Relaxed structures: BP

Superlattices of BP and BAs were built with (111) interfaces. Each has n planes of P and then n of As, and n was varied. Each stands free: its atoms and lattice relaxed, so the two kinds of layer share one in-plane lattice. The two pure crystals are given unstrained, in the same structure.

B2AsP (R3m), 1 + 1 superlattice, relaxed in r2SCAN:
{"group": "R3m", "cell": {"a": 3.296, "c": 16.15}, "sites": [["As", "3a", 0, 0, 0.8745], ["B", "3a", 0, 0, 0.0033], ["B", "3a", 0, 0, 0.4966], ["P", "3a", 0, 0, 0.3756]]}

B2AsP (R3m), 1 + 1 superlattice, relaxed in PBEsol:
{"group": "R3m", "cell": {"a": 3.284, "c": 16.094}, "sites": [["As", "3a", 0, 0, 0.1254], ["B", "3a", 0, 0, 0.5035], ["B", "3a", 0, 0, 0.9966], ["P", "3a", 0, 0, 0.6244]]}

B2AsP (R3m), 2 + 2 superlattice, relaxed in r2SCAN:
{"group": "R3m", "cell": {"a": 3.297, "c": 32.301}, "sites": [["As", "3a", 0, 0, 0.0615], ["As", "3a", 0, 0, 0.8141], ["B", "3a", 0, 0, 0.2499], ["B", "3a", 0, 0, 0.503], ["B", "3a", 0, 0, 0.7501], ["B", "3a", 0, 0, 0.997], ["P", "3a", 0, 0, 0.3109], ["P", "3a", 0, 0, 0.5634]]}

B2AsP (R3m), 2 + 2 superlattice, relaxed in PBEsol:
{"group": "R3m", "cell": {"a": 3.285, "c": 32.19}, "sites": [["As", "3a", 0, 0, 0.1859], ["As", "3a", 0, 0, 0.9386], ["B", "3a", 0, 0, 0.0031], ["B", "3a", 0, 0, 0.2498], ["B", "3a", 0, 0, 0.4969], ["B", "3a", 0, 0, 0.7501], ["P", "3a", 0, 0, 0.4365], ["P", "3a", 0, 0, 0.6891]]}

B2AsP (P3m1), 3 + 3 superlattice, relaxed in r2SCAN:
{"group": "P3m1", "cell": {"a": 3.297, "c": 16.151}, "sites": [["As", "1a", 0, 0, 0.1204], ["As", "1b", "1/3", "2/3", 0.4641], ["As", "1c", "2/3", "1/3", 0.2923], ["B", "1a", 0, 0, 0.5087], ["B", "1a", 0, 0, 0.9914], ["B", "1b", "1/3", "2/3", 0.3363], ["B", "1b", "1/3", "2/3", 0.8306], ["B", "1c", "2/3", "1/3", 0.1643], ["B", "1c", "2/3", "1/3", 0.6692], ["P", "1a", 0, 0, 0.6295], ["P", "1b", "1/3", "2/3", 0.9524], ["P", "1c", "2/3", "1/3", 0.7909]]}

B2AsP (P3m1), 3 + 3 superlattice, relaxed in PBEsol:
{"group": "P3m1", "cell": {"a": 3.285, "c": 16.096}, "sites": [["As", "1a", 0, 0, 0.1201], ["As", "1b", "1/3", "2/3", 0.4642], ["As", "1c", "2/3", "1/3", 0.2922], ["B", "1a", 0, 0, 0.5089], ["B", "1a", 0, 0, 0.9911], ["B", "1b", "1/3", "2/3", 0.3364], ["B", "1b", "1/3", "2/3", 0.8304], ["B", "1c", "2/3", "1/3", 0.1642], ["B", "1c", "2/3", "1/3", 0.6692], ["P", "1a", 0, 0, 0.6298], ["P", "1b", "1/3", "2/3", 0.9523], ["P", "1c", "2/3", "1/3", 0.791]]}

B2AsP (R3m), 4 + 4 superlattice, relaxed in r2SCAN:
{"group": "R3m", "cell": {"a": 3.297, "c": 64.605}, "sites": [["As", "3a", 0, 0, 0.0294], ["As", "3a", 0, 0, 0.1584], ["As", "3a", 0, 0, 0.4058], ["As", "3a", 0, 0, 0.7821], ["B", "3a", 0, 0, 0.1264], ["B", "3a", 0, 0, 0.25], ["B", "3a", 0, 0, 0.3737], ["B", "3a", 0, 0, 0.5028], ["B", "3a", 0, 0, 0.6237], ["B", "3a", 0, 0, 0.7501], ["B", "3a", 0, 0, 0.8763], ["B", "3a", 0, 0, 0.9972], ["P", "3a", 0, 0, 0.2804], ["P", "3a", 0, 0, 0.533], ["P", "3a", 0, 0, 0.6541], ["P", "3a", 0, 0, 0.9067]]}

B2AsP (R3m), 4 + 4 superlattice, relaxed in PBEsol:
{"group": "R3m", "cell": {"a": 3.285, "c": 64.383}, "sites": [["As", "3a", 0, 0, 0.0293], ["As", "3a", 0, 0, 0.1584], ["As", "3a", 0, 0, 0.4057], ["As", "3a", 0, 0, 0.7821], ["B", "3a", 0, 0, 0.1264], ["B", "3a", 0, 0, 0.25], ["B", "3a", 0, 0, 0.3737], ["B", "3a", 0, 0, 0.5029], ["B", "3a", 0, 0, 0.6236], ["B", "3a", 0, 0, 0.7501], ["B", "3a", 0, 0, 0.8763], ["B", "3a", 0, 0, 0.9971], ["P", "3a", 0, 0, 0.2804], ["P", "3a", 0, 0, 0.5331], ["P", "3a", 0, 0, 0.6541], ["P", "3a", 0, 0, 0.9068]]}
